Relaxed structures: BaWN3

Films of BaWN3 with (010) faces were cut to different thicknesses. Each has the bulk's composition, and bare surfaces. Indices refer to the conventional cell of the ordered crystal (C2/m). The in-plane lattice was held at the bulk's, and all atoms relaxed.

BaWN3 (C2/m), relaxed in HSE06:
{"group": "C2/m", "cell": {"a": 13.856, "b": 3.887, "c": 6.456, "beta": 105.39}, "sites": [["Ba", "4i", 0.1021, 0, 0.3104], ["N", "4i", 0.0361, 0.5, 0.9511], ["N", "4i", 0.1421, 0.5, 0.5985], ["N", "4i", 0.1909, 0, 0.9791], ["W", "4i", 0.1602, 0.5, 0.8807]]}

The (010) surface of BaWN3 (C2/m), 3.9 Å film, relaxed in HSE06:
20
Lattice="13.6367 -0.0323 0 -1.2976 6.3276 0 0 0 14.9347" pbc="T T F"
N 3.362 1.58 6.179
Ba 8.448 2.02 6.163
Ba 3.891 4.275 6.163
N 8.977 4.715 6.179
N 10.973 2.761 6.952
N 1.366 3.535 6.952
W 1.747 1.81 7.182
W 10.592 4.486 7.182
N 0.502 0.416 7.311
N 11.837 5.879 7.311
N 5.668 2.732 7.624
N 6.671 3.564 7.624
W 4.423 1.338 7.752
W 7.916 4.957 7.752
N 8.833 0.355 7.982
N 3.506 5.941 7.982
Ba 11.358 1.095 8.772
N 2.808 1.567 8.756
N 9.531 4.728 8.756
Ba 0.981 5.2 8.772

The (010) surface of BaWN3 (C2/m), 3.9 Å film, relaxed in PBEsol:
20
Lattice="13.6074 0.0008 0 -1.2795 6.2942 0 0 0 14.9347" pbc="T T F"
N 3.417 1.59 6.186
Ba 8.385 2.023 6.228
Ba 3.943 4.272 6.228
N 8.911 4.705 6.186
N 10.918 2.732 6.879
N 1.409 3.563 6.879
W 1.759 1.818 7.129
W 10.569 4.477 7.129
N 0.491 0.422 7.223
N 11.837 5.873 7.223
N 5.673 2.725 7.712
N 6.655 3.57 7.712
W 4.405 1.33 7.806
W 7.923 4.965 7.806
N 8.853 0.416 8.056
N 3.475 5.879 8.056
Ba 11.387 1.126 8.706
N 2.747 1.557 8.748
N 9.581 4.738 8.748
Ba 0.941 5.169 8.706

The (010) surface of BaWN3 (C2/m), 3.9 Å film, relaxed in r2SCAN:
20
Lattice="13.6189 -0.055 0 -1.3064 6.3637 0 0 0 14.9347" pbc="T T F"
N 3.406 1.584 6.185
Ba 8.359 1.997 6.223
Ba 3.954 4.312 6.223
N 8.906 4.725 6.185
N 10.935 2.75 6.89
N 1.377 3.559 6.89
W 1.751 1.825 7.132
W 10.562 4.484 7.132
N 0.494 0.426 7.223
N 11.819 5.883 7.223
N 5.663 2.729 7.712
N 6.65 3.58 7.712
W 4.405 1.33 7.803
W 7.907 4.979 7.803
N 8.84 0.349 8.045
N 3.473 5.959 8.045
Ba 11.416 1.102 8.711
N 2.75 1.571 8.749
N 9.562 4.738 8.749
Ba 0.896 5.206 8.711

The (010) surface of BaWN3 (C2/m), 5.8 Å film, relaxed in HSE06:
30
Lattice="13.6367 -0.0323 0 -1.2976 6.3276 0 0 0 16.8694" pbc="T T F"
N 0.544 0.362 6.272
N 11.795 5.933 6.272
N 3.856 1.566 6.406
Ba 8.384 1.971 6.438
Ba 3.955 4.325 6.438
N 8.483 4.729 6.406
W 1.961 1.575 6.626
W 10.378 4.721 6.626
N 10.793 2.989 6.701
N 1.546 3.306 6.701
N 8.529 0.23 8.435
N 2.263 1.103 8.435
W 4.378 1.337 8.435
Ba 12.276 1.415 8.435
N 5.574 2.838 8.435
N 6.765 3.457 8.435
Ba 0.063 4.88 8.435
W 7.961 4.958 8.435
N 10.076 5.192 8.435
N 3.81 6.065 8.435
W 1.961 1.575 10.244
N 10.793 2.989 10.169
N 1.546 3.306 10.169
W 10.378 4.721 10.244
Ba 8.384 1.971 10.432
Ba 3.955 4.325 10.432
N 3.856 1.566 10.464
N 8.483 4.729 10.464
N 0.544 0.362 10.597
N 11.795 5.933 10.597

The (010) surface of BaWN3 (C2/m), 5.8 Å film, relaxed in PBEsol:
30
Lattice="13.6074 0.0008 0 -1.2795 6.2942 0 0 0 16.8694" pbc="T T F"
N 0.541 0.357 6.257
N 11.787 5.938 6.257
N 3.874 1.567 6.411
N 8.454 4.728 6.411
Ba 8.366 1.982 6.46
Ba 3.962 4.313 6.46
W 1.971 1.569 6.629
W 10.357 4.726 6.629
N 10.769 2.979 6.729
N 1.559 3.316 6.729
N 8.498 0.29 8.435
N 2.257 1.085 8.435
W 4.371 1.327 8.435
Ba 12.255 1.443 8.435
N 5.576 2.839 8.435
N 6.752 3.456 8.435
Ba 0.073 4.852 8.435
W 7.957 4.968 8.435
N 10.071 5.21 8.435
N 3.83 6.005 8.435
N 10.769 2.979 10.14
N 1.559 3.316 10.14
W 1.971 1.569 10.24
W 10.357 4.726 10.24
Ba 8.366 1.982 10.409
Ba 3.962 4.313 10.409
N 3.874 1.567 10.458
N 8.454 4.728 10.458
N 0.541 0.357 10.612
N 11.787 5.938 10.612

The (010) surface of BaWN3 (C2/m), 5.8 Å film, relaxed in r2SCAN:
30
Lattice="13.6189 -0.055 0 -1.3064 6.3637 0 0 0 16.8694" pbc="T T F"
N 0.551 0.351 6.246
N 11.761 5.957 6.246
N 3.868 1.552 6.402
Ba 8.339 1.964 6.436
Ba 3.974 4.345 6.436
N 8.445 4.757 6.402
W 1.964 1.575 6.622
W 10.349 4.734 6.622
N 10.766 2.993 6.703
N 1.547 3.316 6.703
N 8.506 0.236 8.435
N 2.252 1.097 8.435
W 4.377 1.319 8.435
Ba 12.254 1.419 8.435
N 5.562 2.843 8.435
N 6.75 3.466 8.435
Ba 0.059 4.89 8.435
W 7.935 4.99 8.435
N 10.06 5.212 8.435
N 3.806 6.073 8.435
W 1.964 1.575 10.248
N 10.766 2.993 10.166
N 1.547 3.316 10.166
W 10.349 4.734 10.248
Ba 8.339 1.964 10.433
Ba 3.974 4.345 10.433
N 3.868 1.552 10.468
N 8.445 4.757 10.468
N 0.551 0.351 10.623
N 11.761 5.957 10.623

The (010) surface of BaWN3 (C2/m), 7.7 Å film, relaxed in HSE06:
40
Lattice="13.6367 -0.0323 0 -1.2976 6.3276 0 0 0 18.8042" pbc="T T F"
N 3.637 1.571 6.339
Ba 8.584 1.879 6.307
Ba 3.755 4.416 6.307
N 8.702 4.724 6.339
N 0.511 0.402 6.429
N 11.828 5.893 6.429
N 10.922 2.861 6.736
N 1.417 3.435 6.736
W 1.81 1.686 6.835
W 10.529 4.609 6.835
N 5.592 2.832 8.084
N 6.747 3.464 8.084
W 4.358 1.408 8.203
W 7.981 4.887 8.203
N 8.564 0.17 8.287
N 3.775 6.126 8.287
Ba 12.217 1.34 8.44
Ba 0.122 4.955 8.44
N 2.229 1.293 8.629
N 10.11 5.003 8.629
N 3.94 1.855 10.175
N 8.399 4.44 10.175
Ba 7.59 1.775 10.364
Ba 4.749 4.52 10.364
N 11.242 2.946 10.517
N 1.097 3.35 10.517
W 1.811 1.739 10.602
W 10.528 4.556 10.602
N 0.578 0.316 10.72
N 11.761 5.979 10.72
W 4.36 1.461 11.969
W 7.979 4.834 11.969
N 8.884 0.255 12.068
N 3.455 6.041 12.068
N 5.659 2.746 12.375
N 6.68 3.55 12.375
Ba 11.222 1.237 12.497
N 2.533 1.577 12.465
N 9.806 4.719 12.465
Ba 1.117 5.059 12.497

The (010) surface of BaWN3 (C2/m), 7.7 Å film, relaxed in PBEsol:
40
Lattice="13.6074 0.0008 0 -1.2795 6.2942 0 0 0 18.8042" pbc="T T F"
N 3.643 1.565 6.341
Ba 8.558 1.891 6.334
Ba 3.77 4.404 6.334
N 8.685 4.73 6.341
N 0.506 0.401 6.425
N 11.822 5.894 6.425
W 1.812 1.689 6.848
N 10.895 2.84 6.759
N 1.433 3.455 6.759
W 10.516 4.606 6.848
N 5.596 2.824 8.079
N 6.732 3.471 8.079
W 4.351 1.396 8.201
W 7.977 4.899 8.201
N 8.536 0.234 8.3
N 3.792 6.061 8.3
Ba 12.196 1.36 8.456
Ba 0.132 4.935 8.456
N 2.229 1.277 8.644
N 10.099 5.017 8.644
N 3.935 1.87 10.161
N 8.393 4.425 10.161
Ba 7.576 1.789 10.348
Ba 4.752 4.506 10.348
N 11.235 2.915 10.504
N 1.093 3.38 10.504
W 1.813 1.752 10.603
W 10.515 4.543 10.603
N 0.568 0.323 10.725
N 11.76 5.972 10.725
N 8.876 0.308 12.045
W 4.352 1.458 11.956
W 7.976 4.837 11.956
N 3.452 5.987 12.045
N 5.658 2.747 12.379
N 6.67 3.548 12.379
Ba 11.213 1.257 12.47
N 2.521 1.583 12.464
N 9.807 4.712 12.464
Ba 1.115 5.038 12.47

The (010) surface of BaWN3 (C2/m), 7.7 Å film, relaxed in r2SCAN:
40
Lattice="13.6189 -0.055 0 -1.3064 6.3637 0 0 0 18.8042" pbc="T T F"
N 3.647 1.552 6.332
Ba 8.537 1.866 6.313
Ba 3.775 4.443 6.313
N 8.666 4.757 6.332
N 0.512 0.402 6.396
N 11.801 5.907 6.396
N 10.89 2.858 6.715
N 1.422 3.451 6.715
W 1.811 1.692 6.819
W 10.501 4.616 6.819
N 5.583 2.831 8.086
N 6.73 3.478 8.086
W 4.35 1.394 8.205
W 7.963 4.915 8.205
N 8.558 0.176 8.308
N 3.754 6.133 8.308
Ba 12.192 1.334 8.425
Ba 0.12 4.974 8.425
N 2.217 1.297 8.623
N 10.096 5.011 8.623
N 3.939 1.857 10.182
N 8.373 4.452 10.182
Ba 7.583 1.765 10.379
Ba 4.73 4.544 10.379
N 11.217 2.924 10.496
N 1.096 3.385 10.496
W 1.806 1.76 10.599
W 10.506 4.548 10.599
N 0.574 0.324 10.718
N 11.739 5.985 10.718
W 4.345 1.462 11.985
W 7.968 4.847 11.985
N 8.885 0.242 12.089
N 3.427 6.067 12.089
N 5.644 2.752 12.408
N 6.668 3.556 12.408
Ba 11.238 1.233 12.491
N 2.509 1.603 12.472
N 9.803 4.706 12.472
Ba 1.074 5.076 12.491
